Relaxed structures: UN

In UN, a fraction x of the U atoms was replaced by Hf. Every composition used one cell of 8 atoms with 4 of these sites, and the atoms and the lattice relaxed.

UN (Fm-3m), spin-polarized, relaxed in PBEsol (our DFT code):
{"group": "Fm-3m", "cell": {"a": 4.811}, "sites": [["N", "4a", 0, 0, 0], ["U", "4b", 0, 0, 0.5]]}

UN (Fm-3m), spin-polarized, relaxed in LDA (our DFT code):
{"group": "Fm-3m", "cell": {"a": 4.786}, "sites": [["N", "4a", 0, 0, 0], ["U", "4b", 0, 0, 0.5]]}

UN (Fm-3m), spin-polarized, relaxed in r2SCAN (our DFT code) (doubtful):
{"group": "Fm-3m", "cell": {"a": 4.885}, "sites": [["N", "4a", 0, 0, 0], ["U", "4b", 0, 0, 0.5]]}

UN (Fm-3m), spin-polarized, relaxed in MS-B86bl (VASP):
{"group": "Fm-3m", "cell": {"a": 4.823}, "sites": [["N", "4a", 0, 0, 0], ["U", "4b", 0, 0, 0.5]]}

UN (Fm-3m), spin-polarized, relaxed in HSE06 (our DFT code) (doubtful):
{"group": "Fm-3m", "cell": {"a": 4.846}, "sites": [["N", "4a", 0, 0, 0], ["U", "4b", 0, 0, 0.5]]}

UN (Fm-3m), spin-polarized, relaxed in HISS (our DFT code) (doubtful):
{"group": "Fm-3m", "cell": {"a": 5.07}, "sites": [["N", "4a", 0, 0, 0], ["U", "4b", 0, 0, 0.5]]}

HfU3N4 (Pm-3m), spin-polarized, relaxed in LDA (our DFT code):
{"group": "Pm-3m", "cell": {"a": 4.707}, "sites": [["Hf", "1b", 0.5, 0.5, 0.5], ["N", "1a", 0, 0, 0], ["N", "3c", 0, 0.5, 0.5], ["U", "3d", 0, 0, 0.5]]}

HfU3N4 (Pm-3m), spin-polarized, relaxed in r2SCAN (our DFT code) (doubtful):
{"group": "Pm-3m", "cell": {"a": 4.787}, "sites": [["Hf", "1b", 0.5, 0.5, 0.5], ["N", "1a", 0, 0, 0], ["N", "3c", 0, 0.5, 0.5], ["U", "3d", 0, 0, 0.5]]}

HfU3N4 (Pm-3m), spin-polarized, relaxed in HSE06 (our DFT code) (doubtful):
{"group": "Pm-3m", "cell": {"a": 4.773}, "sites": [["Hf", "1b", 0.5, 0.5, 0.5], ["N", "1a", 0, 0, 0], ["N", "3c", 0, 0.5, 0.5], ["U", "3d", 0, 0, 0.5]]}

HfU3N4 (Pm-3m), spin-polarized, relaxed in HISS (our DFT code) (doubtful):
{"group": "Pm-3m", "cell": {"a": 4.871}, "sites": [["Hf", "1b", 0.5, 0.5, 0.5], ["N", "1a", 0, 0, 0], ["N", "3c", 0, 0.5, 0.5], ["U", "3d", 0, 0, 0.5]]}

HfUN2 (P4/mmm), relaxed in PBEsol (our DFT code):
{"group": "P4/mmm", "cell": {"a": 3.302, "c": 4.629}, "sites": [["Hf", "1b", 0, 0, 0.5], ["N", "1a", 0, 0, 0], ["N", "1d", 0.5, 0.5, 0.5], ["U", "1c", 0.5, 0.5, 0]]}

HfUN2 (P4/mmm), relaxed in LDA (our DFT code):
{"group": "P4/mmm", "cell": {"a": 3.282, "c": 4.601}, "sites": [["Hf", "1b", 0, 0, 0.5], ["N", "1a", 0, 0, 0], ["N", "1d", 0.5, 0.5, 0.5], ["U", "1c", 0.5, 0.5, 0]]}

HfUN2 (P4/mmm), relaxed in r2SCAN (our DFT code):
{"group": "P4/mmm", "cell": {"a": 3.324, "c": 4.661}, "sites": [["Hf", "1b", 0, 0, 0.5], ["N", "1a", 0, 0, 0], ["N", "1d", 0.5, 0.5, 0.5], ["U", "1c", 0.5, 0.5, 0]]}

HfUN2 (P4/mmm), relaxed in MS-B86bl (VASP):
{"group": "P4/mmm", "cell": {"a": 3.309, "c": 4.639}, "sites": [["Hf", "1b", 0, 0, 0.5], ["N", "1a", 0, 0, 0], ["N", "1d", 0.5, 0.5, 0.5], ["U", "1c", 0.5, 0.5, 0]]}

HfUN2 (P4/mmm), relaxed in HSE06 (our DFT code):
{"group": "P4/mmm", "cell": {"a": 3.302, "c": 4.625}, "sites": [["Hf", "1b", 0, 0, 0.5], ["N", "1a", 0, 0, 0], ["N", "1d", 0.5, 0.5, 0.5], ["U", "1c", 0.5, 0.5, 0]]}

HfUN2 (P4/mmm), relaxed in HISS (our DFT code):
{"group": "P4/mmm", "cell": {"a": 3.293, "c": 4.627}, "sites": [["Hf", "1b", 0, 0, 0.5], ["N", "1a", 0, 0, 0], ["N", "1d", 0.5, 0.5, 0.5], ["U", "1c", 0.5, 0.5, 0]]}

Hf3UN4 (Pm-3m), relaxed in LDA (our DFT code):
{"group": "Pm-3m", "cell": {"a": 4.552}, "sites": [["Hf", "3c", 0, 0.5, 0.5], ["N", "1b", 0.5, 0.5, 0.5], ["N", "3d", 0, 0, 0.5], ["U", "1a", 0, 0, 0]]}

Hf3UN4 (Pm-3m), relaxed in r2SCAN (our DFT code):
{"group": "Pm-3m", "cell": {"a": 4.61}, "sites": [["Hf", "3c", 0, 0.5, 0.5], ["N", "1b", 0.5, 0.5, 0.5], ["N", "3d", 0, 0, 0.5], ["U", "1a", 0, 0, 0]]}

Hf3UN4 (Pm-3m), relaxed in HSE06 (our DFT code):
{"group": "Pm-3m", "cell": {"a": 4.591}, "sites": [["Hf", "3c", 0, 0.5, 0.5], ["N", "1b", 0.5, 0.5, 0.5], ["N", "3d", 0, 0, 0.5], ["U", "1a", 0, 0, 0]]}

Hf3UN4 (Pm-3m), relaxed in HISS (our DFT code):
{"group": "Pm-3m", "cell": {"a": 4.593}, "sites": [["Hf", "3c", 0, 0.5, 0.5], ["N", "1b", 0.5, 0.5, 0.5], ["N", "3d", 0, 0, 0.5], ["U", "1a", 0, 0, 0]]}

HfN (Fm-3m), relaxed in MS-B86bl (VASP):
{"group": "Fm-3m", "cell": {"a": 4.514}, "sites": [["Hf", "4b", 0, 0, 0.5], ["N", "4a", 0, 0, 0]]}
